Relaxed structures: ScBi3Sb2Te9

One point defect at a time was put into ScBi3Sb2Te9: Sb-on-Bi antisite (site 3 of 3); Cu interstitial. The perfect cell has 45 atoms. Its lattice was held, and the atoms relaxed.

ScBi3Sb2Te9 (P3m1), relaxed in rVV10:
{"group": "P3m1", "cell": {"a": 4.399, "c": 30.962}, "sites": [["Bi", "1a", 0, 0, 0.5991], ["Bi", "1b", "1/3", "2/3", 0.0653], ["Bi", "1c", "2/3", "1/3", 0.7355], ["Sb", "1a", 0, 0, 0.3971], ["Sb", "1b", "1/3", "2/3", 0.2675], ["Sc", "1c", "2/3", "1/3", 0.9362], ["Te", "1a", 0, 0, 0.2118], ["Te", "1a", 0, 0, 0.7923], ["Te", "1a", 0, 0, 0.9936], ["Te", "1b", "1/3", "2/3", 0.4521], ["Te", "1b", "1/3", "2/3", 0.666], ["Te", "1b", "1/3", "2/3", 0.8897], ["Te", "1c", "2/3", "1/3", 0.1217], ["Te", "1c", "2/3", "1/3", 0.3311], ["Te", "1c", "2/3", "1/3", 0.541]]}

A neutral Sb-on-Bi antisite (site 3 of 3) in ScBi3Sb2Te9 (P3m1), 45-atom cell, relaxed in r2SCAN+D3(BJ):
{"group": "P31m", "cell": {"a": 7.461, "c": 31.182}, "sites": [["Bi", "2b", "1/3", "2/3", 0.0629], ["Bi", "3c", 0, 0.3334, 0.7341], ["Bi", "3c", 0, 0.6667, 0.6007], ["Sb", "1a", 0, 0, 0.065], ["Sb", "1a", 0, 0, 0.269], ["Sb", "2b", "1/3", "2/3", 0.2692], ["Sb", "3c", 0, 0.6666, 0.3949], ["Sc", "3c", 0, 0.3338, 0.9378], ["Te", "1a", 0, 0, 0.4486], ["Te", "1a", 0, 0, 0.6664], ["Te", "1a", 0, 0, 0.8917], ["Te", "2b", "1/3", "2/3", 0.4486], ["Te", "2b", "1/3", "2/3", 0.6664], ["Te", "2b", "1/3", "2/3", 0.8916], ["Te", "3c", 0, 0.3249, 0.1178], ["Te", "3c", 0, 0.3328, 0.3312], ["Te", "3c", 0, 0.3333, 0.5442], ["Te", "3c", 0, 0.6653, 0.2149], ["Te", "3c", 0, 0.6667, 0.7898], ["Te", "3c", 0, 0.6672, 0.9951]]}

A neutral Sb-on-Bi antisite (site 3 of 3) in ScBi3Sb2Te9 (P3m1), 45-atom cell, relaxed in rVV10:
{"group": "P31m", "cell": {"a": 7.62, "c": 30.962}, "sites": [["Bi", "2b", "1/3", "2/3", 0.0647], ["Bi", "3c", 0, 0.3334, 0.7358], ["Bi", "3c", 0, 0.6667, 0.5993], ["Sb", "1a", 0, 0, 0.0668], ["Sb", "1a", 0, 0, 0.2669], ["Sb", "2b", "1/3", "2/3", 0.2671], ["Sb", "3c", 0, 0.6666, 0.3967], ["Sc", "3c", 0, 0.334, 0.9369], ["Te", "1a", 0, 0, 0.4516], ["Te", "1a", 0, 0, 0.6661], ["Te", "1a", 0, 0, 0.8904], ["Te", "2b", "1/3", "2/3", 0.4517], ["Te", "2b", "1/3", "2/3", 0.6662], ["Te", "2b", "1/3", "2/3", 0.8903], ["Te", "3c", 0, 0.3263, 0.1208], ["Te", "3c", 0, 0.3327, 0.3306], ["Te", "3c", 0, 0.3333, 0.5412], ["Te", "3c", 0, 0.6649, 0.2112], ["Te", "3c", 0, 0.6667, 0.7926], ["Te", "3c", 0, 0.6671, 0.9943]]}

A neutral Cu interstitial in ScBi3Sb2Te9 (P3m1), 45-atom cell, relaxed in r2SCAN+D3(BJ):
{"group": "P31m", "cell": {"a": 7.461, "c": 31.182}, "sites": [["Bi", "1a", 0, 0, 0.5975], ["Bi", "2b", "1/3", "2/3", 0.5994], ["Bi", "3c", 0, 0.3341, 0.0655], ["Bi", "3c", 0, 0.6596, 0.732], ["Cu", "1a", 0, 0, 0.8715], ["Sb", "1a", 0, 0, 0.3929], ["Sb", "2b", "1/3", "2/3", 0.3929], ["Sb", "3c", 0, 0.3334, 0.2682], ["Sc", "3c", 0, 0.6719, 0.9388], ["Te", "1a", 0, 0, 0.2142], ["Te", "1a", 0, 0, 0.7872], ["Te", "1a", 0, 0, 0.9944], ["Te", "2b", "1/3", "2/3", 0.2143], ["Te", "2b", "1/3", "2/3", 0.7885], ["Te", "2b", "1/3", "2/3", 0.9941], ["Te", "3c", 0, 0.3326, 0.6657], ["Te", "3c", 0, 0.3332, 0.4462], ["Te", "3c", 0, 0.3377, 0.8897], ["Te", "3c", 0, 0.6656, 0.5426], ["Te", "3c", 0, 0.6667, 0.3299], ["Te", "3c", 0, 0.6671, 0.1204]]}

A neutral Cu interstitial in ScBi3Sb2Te9 (P3m1), 45-atom cell, relaxed in rVV10:
{"group": "P31m", "cell": {"a": 7.62, "c": 30.962}, "sites": [["Bi", "1a", 0, 0, 0.5949], ["Bi", "2b", "1/3", "2/3", 0.5971], ["Bi", "3c", 0, 0.3348, 0.0673], ["Bi", "3c", 0, 0.6575, 0.732], ["Cu", "1a", 0, 0, 0.8726], ["Sb", "1a", 0, 0, 0.3956], ["Sb", "2b", "1/3", "2/3", 0.3954], ["Sb", "3c", 0, 0.3335, 0.2669], ["Sc", "3c", 0, 0.6734, 0.9384], ["Te", "1a", 0, 0, 0.2115], ["Te", "1a", 0, 0, 0.7867], ["Te", "1a", 0, 0, 0.9944], ["Te", "2b", "1/3", "2/3", 0.2117], ["Te", "2b", "1/3", "2/3", 0.7901], ["Te", "2b", "1/3", "2/3", 0.9938], ["Te", "3c", 0, 0.3314, 0.6643], ["Te", "3c", 0, 0.3332, 0.4501], ["Te", "3c", 0, 0.3393, 0.8889], ["Te", "3c", 0, 0.6653, 0.5388], ["Te", "3c", 0, 0.6667, 0.3303], ["Te", "3c", 0, 0.6673, 0.1233]]}
